Relaxed structures: Na3Ag2Cl5

In Na3Ag2Cl5, one Na atom in 9 (site 1 of 2) was replaced by Li or Mg. All runs used one cell of 30 atoms, in which the atoms and the lattice relaxed.

Li substituting for Na (site 1 of 2) in Na3Ag2Cl5 (C2/m), 1 in 9, relaxed in PBE (VASP):
30
Lattice="0 -6.9462 0.0005 -6.0155 -3.4731 0.0003 0 2.3166 -16.0304" pbc="T T T"
Cl -4.085 -4.587 -15.957
Cl -1.931 -1.113 -15.958
Cl 0 2.23 -15.957
Na -4.01 -6.945 -14.379
Na -2.005 -3.472 -14.379
Li 0 0.001 -14.43
Cl -1.902 -5.846 -12.858
Cl -4.113 -2.373 -12.858
Cl 0 -2.194 -12.861
Ag -4.011 -4.629 -11.255
Ag 0 -4.631 -11.255
Ag -2.004 -1.156 -11.255
Cl -4.012 -6.945 -9.698
Cl -2.003 -3.472 -9.698
Cl 0 -0.002 -9.612
Na -2.004 -5.788 -8.032
Na -4.011 -2.315 -8.032
Na 0 -2.314 -8.024
Cl -3.998 -4.63 -6.395
Cl 0 -4.631 -6.395
Cl -2.018 -1.156 -6.395
Ag -4.009 -6.947 -4.801
Ag -2.007 -3.474 -4.801
Ag 0 0.002 -4.812
Cl -2.003 -5.79 -3.202
Cl -4.012 -2.317 -3.202
Cl 0 -2.313 -3.246
Na -4.007 -4.629 -1.58
Na 0 -4.634 -1.581
Na -2.008 -1.156 -1.581

Mg substituting for Na (site 1 of 2) in Na3Ag2Cl5 (C2/m), 1 in 9, relaxed in PBE (VASP):
30
Lattice="0 -7.0245 -0.017 -6.0934 -3.5122 -0.0085 0 2.303 -16.2069" pbc="T T T"
Cl -4.242 -4.62 -16.143
Cl -1.851 -1.108 -16.134
Cl 0 2.094 -16.126
Mg 0 -0.045 -14.623
Na -4.062 -7.065 -14.513
Na -2.031 -3.553 -14.504
Cl -1.799 -6.034 -13.213
Cl -4.294 -2.522 -13.204
Cl 0 -2.126 -13.205
Ag 0 -4.797 -11.203
Ag -4.147 -4.647 -11.199
Ag -1.946 -1.135 -11.191
Cl -4.067 -7.037 -9.832
Cl -2.027 -3.525 -9.824
Cl 0 -0.02 -9.585
Na -2.054 -5.857 -8.081
Na 0 -2.387 -8.056
Na -4.039 -2.345 -8.072
Cl -4.043 -4.702 -6.454
Cl 0 -4.711 -6.452
Cl -2.051 -1.19 -6.446
Ag -4.046 -7.047 -4.912
Ag -2.048 -3.535 -4.904
Ag 0 0.003 -4.914
Cl 0 -2.337 -3.323
Cl -2.03 -5.85 -3.192
Cl -4.064 -2.337 -3.184
Na -4.093 -4.701 -1.757
Na 0 -4.652 -1.753
Na -2 -1.189 -1.749
